Relaxed structures from a DFT study of W on C's site in C (Fd-3m)

They can include metastable forms and reference structures, such as a clean host or a free molecule. Learned potentials proposed many of the starting structures, and made any amorphous part.

A periodic cell (C127W, charge +2), relaxed in HSE06:
128
Lattice="7.1195 -7.1195 0 7.1195 0 7.1195 0 -7.1195 7.1195" pbc="T T T"
C 3.112 -2.22 1.329
C 1.353 -0.454 1.339
C 4.869 -3.978 1.36
C 6.535 -5.643 1.637
C 7.548 -8.452 2.22
C 3.991 -4.895 2.236
C 2.22 -3.109 2.218
C 5.73 -6.679 2.307
C 6.671 -7.57 3.137
C 8.463 -5.781 3.136
C 3.113 -3.997 3.11
C 1.333 -2.219 3.107
C 4.888 -2.221 3.109
C 3.112 -0.442 3.107
C 4.862 -5.787 3.155
C 6.675 -3.972 3.154
C 7.566 -10.228 3.996
C 5.786 -8.463 4.014
C 9.339 -8.45 3.997
C 4.009 -6.68 4.008
C 7.566 -6.677 4.016
C 2.238 -4.895 3.99
C 5.782 -4.894 4.022
C 4.004 -3.114 4.001
C 6.682 -9.346 4.898
C 4.903 -7.57 4.9
C 8.457 -7.566 4.897
C 3.158 -5.786 4.861
C 6.679 -5.787 4.903
C 10.237 -5.791 4.898
C 1.365 -3.982 4.869
C 4.899 -4.008 4.895
C 8.461 -4.013 4.9
C 6.675 -2.267 4.859
C 3.112 -2.222 4.884
C 4.869 -0.473 4.866
C 7.59 -11.97 5.738
C 2.31 -6.679 5.73
C 5.784 -10.231 5.782
C 9.357 -10.222 5.782
C 4.017 -8.463 5.785
C 7.568 -8.455 5.787
C 11.11 -8.468 5.782
C 5.791 -6.679 5.788
C 9.344 -6.678 5.787
C 4.025 -4.893 5.78
C 7.568 -4.901 5.789
C 5.782 -3.135 5.781
C 1.639 -5.654 6.543
C 6.533 -0.75 6.53
C 6.686 -11.094 6.681
C 4.901 -9.346 6.678
C 8.462 -9.34 6.674
C 3.142 -7.571 6.668
C 6.681 -7.567 6.677
C 10.23 -7.572 6.674
C 4.907 -5.787 6.675
C 8.458 -5.789 6.677
C 11.983 -5.795 6.683
C 3.158 -3.973 6.673
C 6.679 -4.015 6.675
C 10.237 -4.01 6.679
C 4.862 -2.268 6.674
C 8.463 -2.248 6.669
W 7.247 -13.492 7.259
C 2.224 -8.452 7.547
C 5.739 -11.97 7.589
C 9.429 -11.962 7.567
C 3.997 -10.228 7.565
C 7.574 -10.223 7.572
C 11.128 -10.24 7.568
C 5.789 -8.455 7.566
C 9.346 -8.457 7.568
C 12.849 -8.539 7.568
C 4.019 -6.677 7.564
C 7.568 -6.679 7.566
C 11.111 -6.685 7.572
C 5.791 -4.901 7.567
C 9.344 -4.9 7.566
C 7.566 -3.128 7.564
C 8.463 -11.114 8.457
C 6.678 -9.34 8.458
C 10.238 -9.348 8.456
C 4.902 -7.566 8.453
C 8.458 -7.568 8.455
C 12.004 -7.571 8.459
C 3.142 -5.781 8.459
C 6.681 -5.789 8.454
C 10.23 -5.787 8.459
C 4.903 -4.012 8.458
C 8.457 -4.009 8.453
C 6.671 -2.249 8.458
C 9.343 -13.779 9.339
C 7.569 -8.457 9.344
C 4 -8.449 9.337
C 5.79 -6.678 9.342
C 9.346 -6.68 9.344
C 7.568 -4.899 9.342
C 7.572 -11.961 9.424
C 11.136 -12.017 9.35
C 5.783 -10.221 9.354
C 9.352 -10.233 9.35
C 12.905 -10.246 9.35
C 11.122 -8.463 9.351
C 10.242 -11.13 10.239
C 12.02 -9.351 10.239
C 8.46 -9.347 10.235
C 6.678 -7.571 10.227
C 10.238 -7.568 10.235
C 4.902 -5.791 10.234
C 8.462 -5.786 10.227
C 6.682 -4.01 10.234
C 11.117 -13.797 11.115
C 9.352 -12.017 11.134
C 12.903 -12.014 11.118
C 7.571 -10.24 11.127
C 11.128 -10.239 11.126
C 5.783 -8.467 11.108
C 9.352 -8.463 11.121
C 7.574 -6.684 11.111
C 12.02 -11.129 12.017
C 10.242 -9.351 12.017
C 8.463 -7.569 12.002
C 6.686 -5.794 11.981
C 7.573 -8.537 12.849
C 12.858 -13.822 12.856
C 11.12 -12.014 12.902
C 9.352 -10.246 12.904

A periodic cell (C127W, charge +1, net moment 1 μB), relaxed in HSE06:
128
Lattice="7.1195 -7.1195 0 7.1195 0 7.1195 0 -7.1195 7.1195" pbc="T T T"
C 4.858 -3.972 1.336
C 3.147 -2.249 1.33
C 6.476 -5.583 1.532
C 1.544 -0.576 1.461
C 7.571 -8.473 2.24
C 3.985 -4.889 2.229
C 2.226 -3.119 2.222
C 5.722 -6.653 2.276
C 6.674 -7.554 3.121
C 4.858 -5.782 3.145
C 8.459 -5.787 3.123
C 3.109 -4.003 3.115
C 6.674 -3.977 3.141
C 1.338 -2.237 3.124
C 4.897 -2.224 3.111
C 3.146 -0.443 3.136
C 7.564 -10.235 4.002
C 5.786 -8.455 4.003
C 9.346 -8.454 4.006
C 4.003 -6.674 4.005
C 7.565 -6.672 4.007
C 2.226 -4.896 3.999
C 5.779 -4.891 4.013
C 4.002 -3.115 4.003
C 6.678 -9.344 4.893
C 4.903 -7.564 4.891
C 8.455 -7.565 4.894
C 3.146 -5.787 4.869
C 6.677 -5.783 4.895
C 10.233 -5.785 4.892
C 1.338 -3.993 4.881
C 4.897 -4.006 4.893
C 8.456 -4.006 4.893
C 6.674 -2.253 4.864
C 3.109 -2.227 4.89
C 4.858 -0.449 4.86
C 2.287 -6.67 5.741
C 7.571 -11.996 5.765
C 5.786 -10.234 5.782
C 9.346 -10.231 5.783
C 4.019 -8.459 5.778
C 7.565 -8.454 5.783
C 11.104 -8.461 5.776
C 5.79 -6.675 5.782
C 9.34 -6.674 5.782
C 4.018 -4.893 5.78
C 7.565 -4.895 5.783
C 5.779 -3.126 5.779
C 1.544 -5.654 6.543
C 6.476 -0.647 6.473
C 6.674 -11.115 6.683
C 4.903 -9.346 6.672
C 8.455 -9.343 6.672
C 3.149 -7.57 6.667
C 6.679 -7.565 6.672
C 10.225 -7.567 6.67
C 4.907 -5.784 6.671
C 8.454 -5.785 6.672
C 11.991 -5.787 6.675
C 3.147 -3.982 6.675
C 6.677 -4.008 6.67
C 10.233 -4.005 6.673
C 4.858 -2.259 6.669
C 8.46 -2.236 6.674
C 12.841 -8.509 7.541
W 7.484 -13.795 7.562
C 5.722 -11.96 7.583
C 9.407 -11.972 7.558
C 4.003 -10.232 7.563
C 7.566 -10.23 7.565
C 11.122 -10.237 7.562
C 2.287 -8.497 7.566
C 5.79 -8.454 7.562
C 9.34 -8.455 7.563
C 4.024 -6.675 7.562
C 7.565 -6.675 7.562
C 11.106 -6.675 7.562
C 5.79 -4.895 7.563
C 9.34 -4.895 7.561
C 7.566 -3.12 7.559
C 11.991 -7.562 8.449
C 6.674 -2.234 8.441
C 8.46 -11.114 8.451
C 6.677 -9.341 8.454
C 10.233 -9.345 8.451
C 4.907 -7.565 8.453
C 8.454 -7.565 8.452
C 3.149 -5.78 8.457
C 6.679 -5.785 8.452
C 10.225 -5.783 8.454
C 4.903 -4.004 8.452
C 8.455 -4.007 8.452
C 11.139 -12.01 9.346
C 5.779 -10.223 9.346
C 9.346 -10.231 9.344
C 12.906 -10.235 9.342
C 4.018 -8.457 9.344
C 7.565 -8.454 9.342
C 11.117 -8.456 9.344
C 5.79 -6.674 9.342
C 9.34 -6.676 9.342
C 7.565 -4.896 9.342
C 9.406 -13.799 9.383
C 7.557 -11.97 9.386
C 10.239 -11.124 10.232
C 8.456 -9.344 10.231
C 12.017 -9.343 10.23
C 6.677 -7.567 10.229
C 10.233 -7.564 10.232
C 4.903 -5.785 10.233
C 8.455 -5.785 10.231
C 6.678 -4.006 10.232
C 11.122 -13.795 11.12
C 9.346 -12.012 11.125
C 12.906 -12.015 11.122
C 7.564 -10.235 11.122
C 11.126 -10.235 11.122
C 5.779 -8.458 11.111
C 9.346 -8.457 11.119
C 7.566 -6.678 11.118
C 12.017 -11.126 12.013
C 10.239 -9.345 12.012
C 8.46 -7.563 12.002
C 6.674 -5.796 12.004
C 12.842 -13.816 12.848
C 11.117 -12.013 12.9
C 9.346 -10.238 12.9
C 7.557 -8.499 12.858

A periodic cell (C127W, net moment 2 μB), relaxed in HSE06:
128
Lattice="7.1195 -7.1195 0 7.1195 0 7.1195 0 -7.1195 7.1195" pbc="T T T"
C 4.866 -3.975 1.331
C 3.144 -2.252 1.331
C 6.49 -5.595 1.522
C 1.517 -0.621 1.507
C 3.993 -4.891 2.226
C 2.227 -3.125 2.226
C 7.588 -8.502 2.27
C 5.736 -6.655 2.272
C 6.679 -7.563 3.124
C 4.866 -5.787 3.143
C 8.454 -5.788 3.123
C 3.114 -4.006 3.112
C 6.677 -3.976 3.142
C 1.333 -2.252 3.14
C 4.897 -2.223 3.111
C 3.144 -0.443 3.139
C 7.567 -10.234 4.002
C 5.785 -8.454 4.005
C 9.347 -8.458 4.012
C 4.003 -6.672 4.003
C 7.564 -6.675 4.009
C 2.227 -4.891 3.993
C 5.781 -4.892 4.013
C 4.005 -3.115 4.003
C 6.677 -9.344 4.893
C 4.897 -7.564 4.894
C 8.456 -7.565 4.897
C 3.144 -5.787 4.866
C 6.676 -5.785 4.897
C 10.235 -5.785 4.893
C 1.333 -3.978 4.865
C 4.897 -4.007 4.894
C 8.456 -4.006 4.894
C 6.677 -2.254 4.863
C 3.114 -2.224 4.893
C 4.867 -0.443 4.862
C 7.588 -11.967 5.735
C 2.271 -6.654 5.737
C 5.785 -10.232 5.783
C 9.347 -10.225 5.779
C 4.008 -8.454 5.783
C 7.564 -8.453 5.784
C 11.113 -8.458 5.779
C 5.786 -6.675 5.784
C 9.343 -6.675 5.784
C 4.015 -4.892 5.779
C 7.564 -4.896 5.784
C 5.781 -3.126 5.779
C 1.516 -5.61 6.498
C 6.491 -0.634 6.483
C 6.679 -11.113 6.674
C 4.897 -9.343 6.673
C 8.456 -9.34 6.672
C 3.128 -7.563 6.674
C 6.677 -7.564 6.673
C 10.231 -7.565 6.672
C 4.901 -5.785 6.672
C 8.455 -5.785 6.673
C 12.004 -5.788 6.675
C 3.144 -3.978 6.674
C 6.676 -4.009 6.672
C 10.235 -4.006 6.673
C 4.866 -2.255 6.674
C 8.455 -2.236 6.675
C 9.39 -11.97 7.543
C 12.856 -8.503 7.543
W 7.538 -13.795 7.561
C 5.737 -11.966 7.581
C 4.003 -10.234 7.565
C 7.565 -10.228 7.562
C 11.123 -10.235 7.56
C 2.271 -8.499 7.582
C 5.786 -8.453 7.562
C 9.343 -8.453 7.562
C 4.011 -6.675 7.562
C 7.564 -6.675 7.562
C 11.117 -6.675 7.562
C 5.786 -4.896 7.562
C 9.342 -4.896 7.562
C 7.564 -3.121 7.562
C 8.455 -11.114 8.449
C 12.004 -7.562 8.449
C 6.676 -9.34 8.452
C 10.235 -9.344 8.451
C 4.901 -7.565 8.452
C 8.455 -7.564 8.452
C 3.128 -5.787 8.45
C 6.676 -5.785 8.452
C 10.231 -5.784 8.453
C 4.897 -4.006 8.452
C 8.456 -4.009 8.452
C 6.679 -2.237 8.45
C 11.127 -12.015 9.342
C 5.781 -10.223 9.345
C 9.344 -10.231 9.342
C 12.904 -10.238 9.342
C 4.015 -8.458 9.345
C 7.564 -8.453 9.341
C 11.121 -8.454 9.342
C 5.786 -6.675 9.341
C 9.343 -6.675 9.341
C 7.564 -4.896 9.341
C 9.391 -13.815 9.387
C 7.548 -11.968 9.388
C 10.235 -11.125 10.231
C 8.456 -9.343 10.231
C 12.016 -9.344 10.231
C 6.676 -7.565 10.228
C 10.235 -7.564 10.231
C 4.897 -5.785 10.231
C 8.456 -5.785 10.228
C 6.677 -4.006 10.231
C 11.123 -13.797 11.121
C 9.344 -12.015 11.125
C 12.904 -12.015 11.119
C 7.562 -10.235 11.122
C 11.124 -10.235 11.122
C 5.781 -8.458 11.111
C 9.344 -8.454 11.119
C 7.564 -6.675 11.116
C 12.016 -11.125 12.013
C 10.235 -9.344 12.013
C 8.455 -7.562 12.001
C 6.679 -5.787 12
C 12.856 -13.814 12.853
C 11.121 -12.015 12.902
C 9.344 -10.238 12.902
C 7.548 -8.501 12.856

A periodic cell (C127W, charge -1, net moment 1 μB), relaxed in HSE06:
128
Lattice="7.1195 -7.1195 0 7.1195 0 7.1195 0 -7.1195 7.1195" pbc="T T T"
C 4.869 -3.97 1.325
C 3.146 -2.255 1.326
C 6.5 -5.602 1.501
C 1.517 -0.629 1.513
C 3.999 -4.89 2.221
C 2.23 -3.127 2.223
C 7.594 -8.51 2.267
C 5.747 -6.655 2.254
C 6.684 -7.563 3.111
C 4.874 -5.791 3.132
C 8.452 -5.787 3.111
C 3.118 -4.007 3.108
C 6.681 -3.973 3.136
C 1.334 -2.256 3.137
C 4.9 -2.22 3.108
C 3.145 -0.438 3.134
C 7.57 -10.233 3.999
C 5.787 -8.452 3.999
C 9.349 -8.457 4.007
C 4.007 -6.67 3.997
C 7.566 -6.674 3.998
C 2.23 -4.89 3.99
C 5.783 -4.891 4.005
C 4.007 -3.114 3.998
C 6.678 -9.341 4.888
C 4.898 -7.564 4.888
C 8.458 -7.563 4.89
C 3.145 -5.789 4.863
C 6.678 -5.784 4.889
C 10.237 -5.783 4.889
C 1.334 -3.972 4.86
C 4.9 -4.008 4.889
C 8.457 -4.005 4.888
C 6.681 -2.255 4.862
C 3.118 -2.22 4.889
C 4.874 -0.437 4.865
C 7.594 -11.957 5.73
C 2.266 -6.65 5.737
C 5.786 -10.228 5.779
C 9.35 -10.22 5.774
C 4.006 -8.452 5.78
C 7.566 -8.451 5.778
C 11.118 -8.457 5.776
C 5.787 -6.674 5.778
C 9.345 -6.674 5.779
C 4.015 -4.891 5.775
C 7.566 -4.896 5.778
C 5.782 -3.127 5.775
C 1.516 -5.599 6.485
C 6.499 -0.626 6.496
C 6.68 -11.11 6.67
C 4.897 -9.341 6.668
C 8.458 -9.337 6.668
C 3.121 -7.561 6.674
C 6.677 -7.562 6.668
C 10.236 -7.563 6.668
C 4.899 -5.784 6.668
C 8.457 -5.785 6.668
C 12.013 -5.784 6.675
C 3.146 -3.973 6.672
C 6.677 -4.01 6.668
C 10.237 -4.005 6.669
C 4.869 -2.258 6.672
C 8.455 -2.236 6.673
C 9.391 -11.96 7.532
C 12.857 -8.507 7.534
W 7.574 -13.792 7.558
C 5.738 -11.96 7.583
C 4.005 -10.233 7.563
C 7.566 -10.225 7.558
C 11.125 -10.234 7.553
C 2.272 -8.507 7.585
C 5.786 -8.45 7.558
C 9.345 -8.451 7.559
C 4.006 -6.674 7.558
C 7.566 -6.674 7.558
C 11.125 -6.674 7.558
C 5.786 -4.897 7.558
C 9.345 -4.896 7.558
C 7.565 -3.122 7.559
C 8.456 -11.111 8.444
C 6.677 -9.337 8.449
C 10.237 -9.342 8.448
C 4.899 -7.563 8.449
C 8.457 -7.562 8.449
C 12.013 -7.563 8.442
C 3.121 -5.785 8.442
C 6.677 -5.785 8.449
C 10.236 -5.784 8.449
C 4.897 -4.006 8.448
C 8.458 -4.01 8.449
C 6.681 -2.238 8.446
C 11.126 -12.015 9.336
C 5.782 -10.22 9.342
C 9.344 -10.229 9.337
C 12.906 -10.238 9.337
C 4.015 -8.457 9.342
C 7.566 -8.451 9.339
C 11.124 -8.452 9.336
C 5.786 -6.673 9.338
C 9.345 -6.674 9.338
C 7.565 -4.897 9.338
C 9.385 -13.816 9.379
C 7.544 -11.964 9.38
C 10.235 -11.124 10.227
C 8.457 -9.342 10.229
C 12.018 -9.343 10.226
C 6.677 -7.563 10.228
C 10.237 -7.564 10.228
C 4.898 -5.783 10.228
C 8.458 -5.784 10.227
C 6.677 -4.006 10.229
C 11.126 -13.796 11.12
C 9.343 -12.014 11.119
C 12.907 -12.015 11.118
C 7.562 -10.233 11.118
C 11.125 -10.233 11.118
C 5.783 -8.456 11.111
C 9.343 -8.452 11.117
C 7.566 -6.673 11.119
C 12.018 -11.124 12.01
C 10.235 -9.342 12.01
C 8.452 -7.56 12.006
C 6.684 -5.784 12.006
C 12.866 -13.812 12.862
C 11.124 -12.014 12.9
C 9.344 -10.237 12.9
C 7.544 -8.502 12.856

A periodic cell (C127W, charge -2), relaxed in HSE06:
128
Lattice="7.1195 -7.1195 0 7.1195 0 7.1195 0 -7.1195 7.1195" pbc="T T T"
C 4.873 -3.973 1.332
C 3.149 -2.249 1.332
C 6.504 -5.615 1.506
C 1.52 -0.627 1.527
C 3.999 -4.887 2.232
C 2.231 -3.12 2.232
C 7.595 -8.499 2.278
C 5.741 -6.646 2.27
C 6.684 -7.556 3.12
C 4.872 -5.787 3.147
C 8.454 -5.787 3.12
C 3.118 -4.003 3.116
C 6.686 -3.974 3.146
C 1.332 -2.25 3.148
C 4.902 -2.219 3.117
C 3.149 -0.434 3.148
C 7.572 -10.23 4.008
C 9.351 -8.455 4.018
C 5.788 -8.448 4.01
C 4.008 -6.665 4.007
C 7.566 -6.67 4.007
C 2.231 -4.887 3.998
C 5.784 -4.888 4.017
C 4.008 -3.111 4.008
C 6.677 -9.34 4.899
C 4.898 -7.561 4.899
C 8.459 -7.561 4.9
C 3.149 -5.788 4.869
C 6.679 -5.781 4.899
C 10.238 -5.78 4.898
C 1.332 -3.972 4.869
C 4.902 -4.003 4.9
C 8.459 -4 4.898
C 3.118 -2.219 4.901
C 6.686 -2.248 4.871
C 4.872 -0.434 4.87
C 7.595 -11.961 5.739
C 2.272 -6.643 5.739
C 5.788 -10.229 5.791
C 9.351 -10.221 5.784
C 11.119 -8.454 5.785
C 4.007 -8.449 5.79
C 7.566 -8.45 5.789
C 5.787 -6.671 5.789
C 9.346 -6.671 5.789
C 4.017 -4.887 5.784
C 7.567 -4.891 5.789
C 5.784 -3.119 5.785
C 1.52 -5.595 6.49
C 6.504 -0.606 6.511
C 6.685 -11.121 6.683
C 4.898 -9.34 6.678
C 8.458 -9.339 6.678
C 3.118 -7.555 6.683
C 6.678 -7.561 6.678
C 10.237 -7.561 6.678
C 4.9 -5.781 6.678
C 8.458 -5.78 6.678
C 12.016 -5.786 6.683
C 3.149 -3.972 6.685
C 6.679 -4.001 6.678
C 10.238 -4 6.678
C 4.873 -2.249 6.685
C 8.454 -2.222 6.684
C 9.39 -11.963 7.54
C 12.862 -8.49 7.544
W 7.6 -13.79 7.568
C 5.743 -11.971 7.593
C 4.008 -10.232 7.574
C 7.566 -10.232 7.568
C 11.127 -10.229 7.562
C 2.271 -8.498 7.596
C 5.787 -8.45 7.568
C 9.346 -8.45 7.568
C 4.004 -6.671 7.568
C 7.567 -6.671 7.568
C 11.127 -6.671 7.568
C 5.787 -4.891 7.568
C 9.346 -4.891 7.568
C 7.566 -3.109 7.568
C 8.453 -11.12 8.452
C 6.679 -9.34 8.458
C 10.238 -9.341 8.458
C 4.9 -7.56 8.458
C 8.458 -7.561 8.458
C 12.016 -7.555 8.453
C 3.118 -5.787 8.453
C 6.678 -5.78 8.458
C 10.237 -5.781 8.458
C 4.898 -4.001 8.459
C 8.458 -4.002 8.458
C 6.685 -2.221 8.454
C 11.126 -12.012 9.346
C 9.343 -10.23 9.345
C 12.907 -10.231 9.345
C 7.567 -8.45 9.348
C 11.124 -8.448 9.345
C 5.787 -6.67 9.347
C 9.346 -6.671 9.347
C 7.566 -4.891 9.347
C 9.391 -13.818 9.397
C 7.542 -11.971 9.388
C 5.784 -10.222 9.351
C 4.017 -8.454 9.352
C 10.235 -11.122 10.236
C 8.459 -9.341 10.238
C 12.019 -9.339 10.236
C 6.679 -7.56 10.237
C 10.238 -7.561 10.238
C 4.898 -5.78 10.238
C 8.458 -5.781 10.236
C 6.677 -4.001 10.237
C 11.128 -13.796 11.129
C 9.343 -12.013 11.129
C 12.907 -12.013 11.127
C 7.561 -10.23 11.128
C 11.125 -10.23 11.128
C 5.784 -8.453 11.119
C 9.343 -8.448 11.127
C 7.566 -6.671 11.129
C 12.019 -11.122 12.02
C 10.236 -9.339 12.02
C 8.454 -7.555 12.016
C 6.684 -5.785 12.017
C 12.861 -13.815 12.866
C 11.124 -12.013 12.911
C 9.343 -10.231 12.91
C 7.542 -8.49 12.868

A periodic cell (C127W, charge +2), relaxed in DD-RSH-CAM:
128
Lattice="7.1195 -7.1195 0 7.1195 0 7.1195 0 -7.1195 7.1195" pbc="T T T"
C 3.113 -2.22 1.329
C 1.355 -0.455 1.34
C 4.87 -3.978 1.36
C 6.535 -5.644 1.637
C 7.548 -8.452 2.22
C 3.991 -4.895 2.236
C 2.22 -3.11 2.218
C 5.73 -6.679 2.307
C 6.672 -7.57 3.137
C 8.463 -5.782 3.135
C 3.113 -3.997 3.11
C 1.333 -2.22 3.107
C 4.889 -2.221 3.109
C 3.112 -0.442 3.107
C 4.862 -5.788 3.155
C 6.675 -3.972 3.154
C 7.566 -10.228 3.996
C 5.786 -8.462 4.014
C 9.339 -8.45 3.997
C 4.008 -6.68 4.008
C 7.566 -6.677 4.016
C 2.238 -4.896 3.99
C 5.782 -4.894 4.022
C 4.004 -3.114 4.002
C 6.682 -9.346 4.897
C 4.903 -7.57 4.9
C 8.457 -7.566 4.897
C 3.158 -5.787 4.861
C 6.679 -5.788 4.903
C 10.237 -5.791 4.897
C 1.366 -3.982 4.869
C 4.899 -4.008 4.895
C 8.461 -4.013 4.9
C 6.675 -2.267 4.859
C 3.113 -2.223 4.884
C 4.87 -0.473 4.866
C 7.589 -11.969 5.737
C 2.31 -6.679 5.731
C 5.783 -10.23 5.782
C 9.357 -10.222 5.783
C 4.016 -8.463 5.785
C 7.568 -8.455 5.787
C 11.11 -8.468 5.782
C 5.791 -6.679 5.788
C 9.344 -6.678 5.787
C 4.025 -4.893 5.78
C 7.568 -4.901 5.789
C 5.782 -3.135 5.781
C 1.639 -5.656 6.544
C 6.534 -0.75 6.531
C 6.685 -11.093 6.68
C 4.901 -9.346 6.678
C 8.462 -9.34 6.674
C 3.142 -7.571 6.668
C 6.681 -7.567 6.677
C 10.23 -7.572 6.674
C 4.908 -5.788 6.675
C 8.458 -5.79 6.677
C 11.982 -5.795 6.682
C 3.158 -3.974 6.673
C 6.679 -4.016 6.675
C 10.237 -4.01 6.679
C 4.862 -2.268 6.674
C 8.463 -2.248 6.669
W 7.246 -13.491 7.259
C 2.224 -8.452 7.548
C 5.738 -11.969 7.588
C 9.429 -11.962 7.567
C 3.998 -10.228 7.565
C 7.574 -10.223 7.571
C 11.128 -10.24 7.568
C 5.789 -8.455 7.566
C 9.345 -8.457 7.568
C 12.849 -8.539 7.568
C 4.019 -6.677 7.564
C 7.568 -6.679 7.566
C 11.111 -6.685 7.572
C 5.791 -4.901 7.567
C 9.344 -4.9 7.566
C 7.566 -3.128 7.564
C 8.462 -11.114 8.457
C 6.678 -9.34 8.458
C 10.238 -9.348 8.456
C 4.902 -7.566 8.453
C 8.458 -7.567 8.455
C 12.004 -7.57 8.458
C 3.142 -5.781 8.459
C 6.681 -5.789 8.454
C 10.23 -5.787 8.459
C 4.904 -4.012 8.457
C 8.457 -4.009 8.454
C 6.672 -2.249 8.458
C 9.344 -13.78 9.339
C 12.905 -10.246 9.35
C 7.569 -8.457 9.344
C 4 -8.45 9.337
C 5.79 -6.678 9.342
C 9.345 -6.68 9.344
C 7.568 -4.899 9.342
C 7.572 -11.962 9.424
C 11.136 -12.017 9.35
C 5.783 -10.221 9.354
C 9.352 -10.233 9.35
C 11.122 -8.463 9.35
C 10.242 -11.13 10.238
C 12.02 -9.351 10.239
C 8.46 -9.347 10.235
C 6.678 -7.571 10.227
C 10.238 -7.568 10.235
C 4.901 -5.791 10.233
C 8.463 -5.786 10.227
C 6.683 -4.01 10.233
C 11.117 -13.797 11.115
C 9.352 -12.017 11.133
C 12.902 -12.014 11.118
C 7.571 -10.24 11.127
C 11.127 -10.239 11.126
C 5.783 -8.467 11.108
C 9.352 -8.463 11.121
C 7.574 -6.684 11.11
C 12.02 -11.129 12.016
C 10.242 -9.351 12.017
C 8.462 -7.569 12.002
C 6.685 -5.793 11.98
C 7.573 -8.537 12.849
C 12.857 -13.821 12.856
C 11.119 -12.014 12.901
C 9.352 -10.246 12.904

A periodic cell (C127W, charge +1, net moment 1 μB), relaxed in DD-RSH-CAM:
128
Lattice="7.1195 -7.1195 0 7.1195 0 7.1195 0 -7.1195 7.1195" pbc="T T T"
C 4.858 -3.971 1.336
C 3.147 -2.248 1.33
C 6.476 -5.582 1.532
C 1.544 -0.575 1.46
C 7.571 -8.472 2.239
C 3.985 -4.889 2.229
C 2.226 -3.119 2.222
C 5.722 -6.652 2.276
C 6.674 -7.553 3.121
C 4.858 -5.782 3.145
C 8.459 -5.787 3.123
C 3.109 -4.003 3.115
C 6.674 -3.977 3.141
C 1.338 -2.237 3.124
C 4.897 -2.224 3.111
C 3.146 -0.442 3.135
C 7.564 -10.235 4.002
C 5.786 -8.454 4.002
C 9.346 -8.454 4.006
C 4.003 -6.674 4.005
C 7.565 -6.672 4.007
C 2.226 -4.896 3.999
C 5.779 -4.891 4.014
C 4.002 -3.115 4.003
C 6.678 -9.344 4.893
C 4.903 -7.564 4.891
C 8.455 -7.565 4.894
C 3.146 -5.788 4.869
C 6.677 -5.783 4.895
C 10.233 -5.786 4.892
C 1.338 -3.993 4.881
C 4.897 -4.006 4.894
C 8.456 -4.006 4.893
C 6.674 -2.254 4.864
C 3.109 -2.227 4.89
C 4.858 -0.448 4.86
C 2.287 -6.669 5.741
C 7.571 -11.997 5.766
C 5.786 -10.234 5.782
C 9.346 -10.231 5.783
C 4.019 -8.459 5.778
C 7.565 -8.454 5.783
C 11.104 -8.461 5.776
C 5.79 -6.675 5.782
C 9.34 -6.674 5.782
C 4.018 -4.893 5.78
C 7.565 -4.896 5.783
C 5.779 -3.127 5.779
C 1.544 -5.655 6.545
C 6.476 -0.648 6.473
C 6.674 -11.115 6.683
C 4.903 -9.346 6.672
C 8.455 -9.343 6.672
C 3.149 -7.57 6.667
C 6.68 -7.565 6.672
C 10.225 -7.567 6.67
C 4.908 -5.784 6.671
C 8.454 -5.785 6.672
C 11.992 -5.788 6.676
C 3.147 -3.982 6.675
C 6.677 -4.008 6.67
C 10.233 -4.005 6.673
C 4.858 -2.259 6.669
C 8.46 -2.236 6.674
C 12.841 -8.51 7.54
W 7.482 -13.795 7.562
C 5.722 -11.96 7.584
C 9.407 -11.972 7.557
C 4.003 -10.232 7.563
C 7.565 -10.23 7.565
C 11.122 -10.237 7.561
C 2.287 -8.497 7.567
C 5.79 -8.454 7.562
C 9.34 -8.455 7.563
C 4.024 -6.675 7.562
C 7.565 -6.675 7.562
C 11.106 -6.675 7.562
C 5.79 -4.895 7.563
C 9.34 -4.895 7.561
C 7.565 -3.12 7.559
C 11.991 -7.562 8.449
C 6.674 -2.234 8.441
C 8.46 -11.114 8.45
C 6.677 -9.341 8.454
C 10.233 -9.345 8.451
C 4.908 -7.565 8.453
C 8.454 -7.565 8.452
C 3.149 -5.78 8.457
C 6.679 -5.785 8.452
C 10.225 -5.783 8.454
C 4.903 -4.004 8.452
C 8.455 -4.007 8.452
C 11.139 -12.011 9.346
C 5.779 -10.223 9.346
C 9.346 -10.232 9.344
C 12.906 -10.235 9.342
C 4.018 -8.456 9.344
C 7.565 -8.454 9.342
C 11.117 -8.456 9.343
C 5.79 -6.674 9.342
C 9.34 -6.676 9.342
C 7.565 -4.896 9.342
C 9.406 -13.8 9.383
C 7.557 -11.97 9.386
C 10.239 -11.124 10.232
C 8.456 -9.344 10.231
C 12.017 -9.343 10.23
C 6.677 -7.567 10.229
C 10.233 -7.564 10.232
C 4.903 -5.785 10.233
C 8.455 -5.785 10.231
C 6.678 -4.006 10.232
C 11.122 -13.795 11.12
C 9.346 -12.013 11.124
C 12.906 -12.015 11.122
C 7.563 -10.235 11.122
C 11.126 -10.235 11.122
C 5.779 -8.458 11.111
C 9.346 -8.457 11.119
C 7.566 -6.678 11.118
C 12.017 -11.126 12.013
C 10.239 -9.345 12.012
C 8.459 -7.563 12.002
C 6.674 -5.796 12.004
C 12.842 -13.817 12.848
C 11.117 -12.013 12.9
C 9.346 -10.238 12.9
C 7.557 -8.499 12.858
